Crystal record: SrMg5TeSe5 (P1)

This crystal was derived from SrCa5Te6 (C2/m) by replacing Ca by Mg, then replacing 83.3% of the Te by Se in an ordered pattern.

Method
HSE06: hybrid DFT (VASP), gave the structure
G0W0@HSE06: many-body GW (VASP), at the HSE06 geometry

Computing times, on virtual CPUs of a shared Intel Xeon server
Method | k-points | One run
HSE06 (VASP) | 3×3×3 | 5.6 min on 12 CPUs
r2SCAN (VASP) | 4×4×4 | 3.6 min on 2 CPUs
M11 (VASP) | 3×3×2 | 5.2 min on 8 CPUs
G0W0@HSE06 (VASP) | 2×2×2 | 31 min on 16 CPUs
evGW0@r2SCAN (VASP) | 2×2×2 | 20 min on 16 CPUs
One run is the wall time to compute the 12-atom cell from scratch, at fixed geometry with those k-points, plus any analysis of its bands, orbitals and charges, which differs between methods. Semilocal runs correct the energies, forces and stresses of HSE06 (VASP) for a coarse k-mesh, and a single run's time leaves them out.

The G0W0@HSE06 gap is rough, as its basis and k-mesh aren't fully converged. Spin-orbit coupling is left out of the properties listed below, though the crystal holds Te. The HSE06 k-mesh is coarse, which can put its gap about 0.05 eV off.

Structure
The crystal is triclinic (P1). Its primitive cell in POSCAR format:
SrMg5TeSe5
1.0
3.4889 -6.0657 0.042
3.4676 6.0535 -0.016
-2.2957 -0.0274 6.5516
Mg Sr Se Te
5 1 5 1
Direct
0.5141 0.4863 0.5036
0.6787 0.3468 0.0107
0.3239 0.6585 0.0077
0.8475 0.1816 0.4962
0.1426 0.829 0.4935
0.0151 0.0057 0.0067
0.253 0.2592 0.7243
0.7305 0.73 0.2617
0.9112 0.5599 0.7428
0.0826 0.4436 0.254
0.4478 0.0903 0.2604
0.5529 0.909 0.7383

Stability
At 0 K, the machine-learned potential PET-OMAD-S+D3(BJ) finds no imaginary vibration at the zone centre. Its HSE06 energy of mixing from SrMg5Te6 and SrMg5Se6 in the C2/m structure is +16 meV/atom.

Properties
Property | HSE06 | G0W0@HSE06
Band gap (eV) | 2.57 | 3.10
Formation energy (eV/atom) | −1.421 | n/a
Volume per atom (Å³) | 23.04 | n/a

In HSE06 the gap is indirect; the valence edge is mainly Se p and Te p. The self-consistent evGW0@r2SCAN in the program VASP gives a band gap of 3.13 eV. M11 typically makes a semiconductor's gap 4.2 eV too wide. The hybrid M11 in the program VASP disagrees on the band gap, giving 7.47 eV. PBEsol in the program VASP disagrees on the band gap, giving 1.73 eV.